Relaxed structures: B4N3P

Films of B4N3P with (11-20) faces were cut to different thicknesses. Each has the bulk's composition, and bare surfaces. Indices refer to the conventional cell of the ordered crystal (P3m1). The in-plane lattice was held at the bulk's, and all atoms relaxed.

The (11-20) surface of B4N3P (P3m1), 4.0 Å film, relaxed in PBEsol (Quantum ESPRESSO):
24
Lattice="9.1174 0 0 0 4.6588 0 0 0 15.6895" pbc="T T F"
P 6.202 2.183 6.026
B 7.189 3.702 6.532
N 1.617 2.412 6.618
N 3.72 3.813 6.621
N 8.621 3.808 6.586
B 4.433 2.543 6.736
B 0.207 2.542 6.777
B 2.306 3.699 6.78
B 0.043 0.004 7.845
N 1.657 0.037 7.845
B 4.293 0.025 7.845
P 6.261 0.024 7.845
B 2.196 1.566 7.845
N 3.816 1.562 7.845
N 8.641 1.559 7.845
B 7.075 1.724 7.845
B 0.207 2.542 8.912
B 2.306 3.699 8.91
B 4.433 2.543 8.954
N 1.617 2.412 9.072
N 3.72 3.813 9.069
N 8.621 3.808 9.104
B 7.189 3.702 9.157
P 6.202 2.183 9.664

The (11-20) surface of B4N3P (P3m1), 5.4 Å film, relaxed in PBEsol (Quantum ESPRESSO):
32
Lattice="9.1174 0 0 0 4.6588 0 0 0 17.0343" pbc="T T F"
P 6.172 2.205 5.666
B 7.109 3.562 6.518
N 8.545 3.748 6.501
N 1.607 2.534 6.568
B 4.486 2.472 6.565
N 3.781 3.715 6.609
B 0.182 2.561 6.746
B 2.329 3.731 6.699
B 0.117 0.243 6.975
N 1.575 0.21 7.045
B 2.329 1.394 6.959
N 3.771 1.389 7.139
B 4.456 0.141 7.183
N 8.559 1.468 7.278
B 7.072 1.675 7.41
P 6.291 0.01 7.809
P 6.291 2.34 9.226
B 7.072 4.004 9.624
N 8.559 3.797 9.756
B 4.456 2.471 9.851
N 3.771 3.719 9.896
N 1.575 2.539 9.989
B 0.117 2.572 10.059
B 2.329 3.723 10.076
B 0.182 0.232 10.288
B 2.329 1.401 10.335
N 3.781 1.386 10.425
B 4.486 0.143 10.47
N 1.607 0.204 10.466
B 7.109 1.233 10.516
N 8.545 1.418 10.533
P 6.172 4.534 11.368

The (11-20) surface of B4N3P (P3m1), 6.7 Å film, relaxed in PBEsol (Quantum ESPRESSO):
40
Lattice="9.1174 0 0 0 4.6588 0 0 0 18.379" pbc="T T F"
P 6.159 2.179 5.846
B 7.193 3.612 6.467
N 8.63 3.767 6.643
N 1.631 2.419 6.73
N 3.718 3.791 6.735
B 4.438 2.523 6.792
B 0.227 2.52 6.861
B 2.312 3.697 6.902
B 7.095 1.67 7.603
P 6.273 0.018 7.661
B 4.31 0.028 7.847
N 8.659 1.539 7.82
B 0.055 4.657 7.828
N 1.664 0.035 7.87
B 2.206 1.561 7.863
N 3.818 1.557 7.852
B 0.069 2.345 9.19
N 1.683 2.321 9.19
B 4.315 2.374 9.19
P 6.288 2.356 9.19
B 2.206 3.903 9.19
N 3.816 3.931 9.19
N 8.682 3.908 9.19
B 7.114 4 9.19
N 1.664 0.035 10.509
B 4.31 0.028 10.532
B 2.206 1.561 10.516
N 3.818 1.557 10.527
N 8.659 1.539 10.559
B 0.055 4.657 10.551
P 6.273 0.018 10.718
B 7.095 1.67 10.776
B 0.227 2.52 11.518
B 2.312 3.697 11.477
N 1.631 2.419 11.649
B 4.438 2.523 11.587
N 3.718 3.791 11.644
N 8.63 3.767 11.736
B 7.193 3.612 11.912
P 6.159 2.179 12.533
